Relaxed structures: Ge3F8

The amount of P in Ge3F8 was varied, by putting it in place of one Ge atom (6-fold site) in cells of 44 and 22 atoms. In each cell the atoms and the lattice relaxed.

Ge3F8 (P21/c), relaxed in r2SCAN+rVV10 (VASP):
{"group": "P2_1/c", "cell": {"a": 4.824, "b": 5.026, "c": 12.546, "beta": 111.74}, "sites": [["F", "4e", 0.0156, 0.0569, 0.8605], ["F", "4e", 0.219, 0.1937, 0.5571], ["F", "4e", 0.3359, 0.6875, 0.5381], ["F", "4e", 0.4118, 0.5833, 0.252], ["Ge", "2a", 0, 0, 0], ["Ge", "4e", 0.3696, 0.5874, 0.8316]]}

Ge3F8 (P21/c), relaxed in rev-vdW-DF2 (VASP):
{"group": "P2_1/c", "cell": {"a": 5.013, "b": 5.131, "c": 12.505, "beta": 111.46}, "sites": [["F", "4e", 0.0003, 0.5541, 0.6448], ["F", "4e", 0.2188, 0.1992, 0.5528], ["F", "4e", 0.3218, 0.6889, 0.5318], ["F", "4e", 0.4079, 0.5742, 0.2535], ["Ge", "2a", 0, 0, 0], ["Ge", "4e", 0.3744, 0.5958, 0.8319]]}

P substituting for Ge (6-fold site) in Ge3F8 (P21/c), 8.33% P, relaxed in r2SCAN+rVV10 (VASP):
{"group": "P-1", "cell": {"a": 6.921, "b": 7.049, "c": 11.759, "alpha": 91.39, "beta": 90.0, "gamma": 92.11}, "sites": [["F", "2i", 0.0469, 0.6151, 0.6357], ["F", "2i", 0.0617, 0.2121, 0.9625], ["F", "2i", 0.0887, 0.2761, 0.5594], ["F", "2i", 0.0973, 0.0442, 0.1243], ["F", "2i", 0.1161, 0.7039, 0.2482], ["F", "2i", 0.2038, 0.924, 0.9529], ["F", "2i", 0.2264, 0.1299, 0.7516], ["F", "2i", 0.2292, 0.9529, 0.5474], ["F", "2i", 0.239, 0.5655, 0.4579], ["F", "2i", 0.2549, 0.5606, 0.054], ["F", "2i", 0.2836, 0.3666, 0.2471], ["F", "2i", 0.379, 0.7922, 0.7473], ["F", "2i", 0.4027, 0.4439, 0.8601], ["F", "2i", 0.4333, 0.2516, 0.444], ["F", "2i", 0.4354, 0.904, 0.3416], ["F", "2i", 0.4561, 0.2605, 0.0372], ["Ge", "1e", 0.5, 0.5, 0], ["Ge", "1f", 0.5, 0, 0.5], ["Ge", "1g", 0, 0.5, 0.5], ["Ge", "2i", 0.0099, 0.0581, 0.6552], ["Ge", "2i", 0.0576, 0.4745, 0.1716], ["Ge", "2i", 0.4687, 0.0345, 0.8154], ["Ge", "2i", 0.4815, 0.5625, 0.6691], ["P", "1a", 0, 0, 0]]}

P substituting for Ge (6-fold site) in Ge3F8 (P21/c), 8.33% P, relaxed in rev-vdW-DF2 (VASP):
{"group": "P-1", "cell": {"a": 7.053, "b": 7.32, "c": 11.778, "alpha": 92.26, "beta": 90.93, "gamma": 90.89}, "sites": [["F", "2i", 0.048, 0.611, 0.6389], ["F", "2i", 0.0586, 0.207, 0.9674], ["F", "2i", 0.0904, 0.2802, 0.5569], ["F", "2i", 0.092, 0.0399, 0.1285], ["F", "2i", 0.1154, 0.6993, 0.2495], ["F", "2i", 0.205, 0.9266, 0.9557], ["F", "2i", 0.2297, 0.9587, 0.5426], ["F", "2i", 0.2317, 0.1385, 0.7534], ["F", "2i", 0.236, 0.5608, 0.4603], ["F", "2i", 0.2532, 0.5536, 0.0511], ["F", "2i", 0.2832, 0.3587, 0.2464], ["F", "2i", 0.3751, 0.797, 0.7466], ["F", "2i", 0.4072, 0.4544, 0.8556], ["F", "2i", 0.4296, 0.9114, 0.3368], ["F", "2i", 0.4394, 0.2507, 0.4494], ["F", "2i", 0.4614, 0.264, 0.0279], ["Ge", "1e", 0.5, 0.5, 0], ["Ge", "1f", 0.5, 0, 0.5], ["Ge", "1g", 0, 0.5, 0.5], ["Ge", "2i", 0.0118, 0.072, 0.655], ["Ge", "2i", 0.0598, 0.4715, 0.1718], ["Ge", "2i", 0.4682, 0.0323, 0.8179], ["Ge", "2i", 0.4802, 0.5725, 0.6675], ["P", "1a", 0, 0, 0]]}

P substituting for Ge (6-fold site) in Ge3F8 (P21/c), 16.7% P, relaxed in r2SCAN+rVV10 (VASP) (doubtful: two programs disagree under rev-vdW-DF2):
{"group": "P-1", "cell": {"a": 4.857, "b": 5.078, "c": 11.817, "alpha": 88.61, "beta": 88.55, "gamma": 88.49}, "sites": [["F", "2i", 0.1423, 0.958, 0.8751], ["F", "2i", 0.1433, 0.7253, 0.0451], ["F", "2i", 0.18, 0.7053, 0.4506], ["F", "2i", 0.1961, 0.4038, 0.2506], ["F", "2i", 0.264, 0.1585, 0.0368], ["F", "2i", 0.3309, 0.4699, 0.6566], ["F", "2i", 0.3312, 0.1737, 0.4458], ["F", "2i", 0.3693, 0.9013, 0.2501], ["Ge", "1h", 0.5, 0.5, 0.5], ["Ge", "2i", 0.0683, 0.0402, 0.343], ["Ge", "2i", 0.4901, 0.4385, 0.8118], ["P", "1a", 0, 0, 0]]}

P substituting for Ge (6-fold site) in Ge3F8 (P21/c), 16.7% P, relaxed in rev-vdW-DF2 (VASP) (doubtful: two programs disagree under rev-vdW-DF2):
{"group": "P-1", "cell": {"a": 5.084, "b": 5.164, "c": 11.867, "alpha": 88.69, "beta": 87.26, "gamma": 86.99}, "sites": [["F", "2i", 0.1286, 0.9602, 0.8708], ["F", "2i", 0.1508, 0.7271, 0.0408], ["F", "2i", 0.19, 0.7121, 0.4536], ["F", "2i", 0.2047, 0.4084, 0.2519], ["F", "2i", 0.254, 0.1583, 0.0308], ["F", "2i", 0.3286, 0.1797, 0.4521], ["F", "2i", 0.3295, 0.4853, 0.66], ["F", "2i", 0.3855, 0.9039, 0.2497], ["Ge", "1h", 0.5, 0.5, 0.5], ["Ge", "2i", 0.0863, 0.0525, 0.3441], ["Ge", "2i", 0.4882, 0.4413, 0.8127], ["P", "1a", 0, 0, 0]]}
